Relaxed structures: Pt4Cu

Films of Pt4Cu with (10-11) faces were cut to different thicknesses. Each has the bulk's composition, and bare surfaces. Indices refer to the conventional cell of the ordered crystal (R-3m). On the cubic axes of the simpler crystal in which Cu and Pt aren't told apart, (10-11) is of the type {733}. The in-plane lattice was held at the bulk's, and all atoms relaxed.

Pt4Cu (R-3m), relaxed in PBEsol (VASP):
{"group": "R-3m", "cell": {"a": 2.731, "c": 33.404}, "sites": [["Cu", "3a", 0, 0, 0], ["Pt", "6c", 0, 0, 0.2012], ["Pt", "6c", 0, 0, 0.3958]]}

The (10-11) surface of Pt4Cu (R-3m), 4.7 Å film, relaxed in r2SCAN (VASP):
10
Lattice="2.7467 0 0 -1.3733 11.2591 0 0 0 17.2268" pbc="T T F"
Pt 0 4.714 7.154
Pt 1.373 9.424 7.175
Cu 1.373 0.212 7.509
Pt 1.373 6.861 7.574
Pt 0 2.29 7.862
Pt 0 8.463 9.365
Pt 1.373 3.892 9.653
Cu 1.373 10.542 9.718
Pt 1.373 1.33 10.052
Pt 0 6.04 10.072

The (10-11) surface of Pt4Cu (R-3m), 4.7 Å film, relaxed in PBEsol (VASP):
10
Lattice="2.7312 0 0 -1.3656 11.1623 0 0 0 17.2268" pbc="T T F"
Pt 1.366 9.306 7.054
Pt 0 4.621 7.245
Cu 1.366 0.152 7.564
Pt 1.366 6.784 7.553
Pt 0 2.207 7.961
Pt 0 8.454 9.265
Pt 1.366 3.878 9.673
Cu 1.366 10.509 9.662
Pt 0 6.04 9.982
Pt 1.366 1.355 10.173

The (10-11) surface of Pt4Cu (R-3m), 7.1 Å film, relaxed in r2SCAN (VASP):
15
Lattice="2.7467 0 0 -1.3733 11.2591 0 0 0 19.5861" pbc="T T F"
Pt 1.373 9.419 6.572
Pt 0 4.623 7.379
Pt 1.373 6.895 7.442
Cu 1.373 0.117 7.522
Pt 0 2.109 8.37
Pt 0 8.987 8.85
Pt 1.373 4.123 9.676
Cu 1.373 10.922 9.793
Pt 0 6.462 9.91
Pt 1.373 1.598 10.736
Pt 1.373 8.476 11.216
Pt 0 3.69 12.144
Cu 0 10.468 12.064
Pt 1.373 5.963 12.207
Pt 0 1.166 13.014

The (10-11) surface of Pt4Cu (R-3m), 7.1 Å film, relaxed in PBEsol (VASP):
15
Lattice="2.7312 0 0 -1.3656 11.1623 0 0 0 19.5861" pbc="T T F"
Pt 1.366 9.349 6.556
Pt 0 4.594 7.447
Pt 1.366 6.853 7.423
Cu 1.366 0.119 7.538
Pt 0 2.09 8.407
Pt 0 8.914 8.824
Pt 1.366 4.077 9.728
Cu 1.366 10.828 9.793
Pt 0 6.417 9.859
Pt 1.366 1.581 10.762
Pt 1.366 8.404 11.179
Cu 0 10.375 12.048
Pt 1.366 5.9 12.139
Pt 0 3.641 12.163
Pt 0 1.145 13.03

The (10-11) surface of Pt4Cu (R-3m), 9.4 Å film, relaxed in r2SCAN (VASP):
20
Lattice="2.7467 0 0 -1.3733 11.2591 0 0 0 21.9454" pbc="T T F"
Pt 1.373 9.377 6.581
Pt 0 4.596 7.293
Cu 1.373 0.106 7.483
Pt 1.373 6.865 7.56
Pt 0 2.093 8.361
Pt 0 9.012 8.853
Pt 1.373 4.191 9.571
Cu 1.373 11.01 9.763
Pt 0 6.516 10.045
Pt 1.373 1.666 10.77
Pt 1.373 8.751 11.175
Pt 0 3.9 11.9
Cu 0 10.666 12.183
Pt 1.373 6.226 12.374
Pt 0 1.404 13.093
Pt 0 8.324 13.584
Pt 1.373 3.552 14.385
Cu 1.373 10.31 14.462
Pt 0 5.821 14.652
Pt 1.373 1.04 15.364

The (10-11) surface of Pt4Cu (R-3m), 9.4 Å film, relaxed in PBEsol (VASP):
20
Lattice="2.7312 0 0 -1.3656 11.1623 0 0 0 21.9454" pbc="T T F"
Pt 1.366 9.227 6.635
Pt 0 4.517 7.233
Cu 1.366 0.05 7.529
Pt 1.366 6.751 7.654
Pt 0 2.057 8.343
Pt 0 8.886 8.897
Pt 1.366 4.159 9.505
Cu 1.366 10.893 9.785
Pt 0 6.432 10.116
Pt 1.366 1.677 10.732
Pt 1.366 8.65 11.213
Pt 0 3.896 11.829
Cu 0 10.597 12.16
Pt 1.366 6.168 12.44
Pt 0 1.441 13.048
Pt 0 8.271 13.602
Pt 1.366 3.576 14.291
Cu 1.366 10.277 14.416
Pt 0 5.81 14.713
Pt 1.366 1.101 15.31
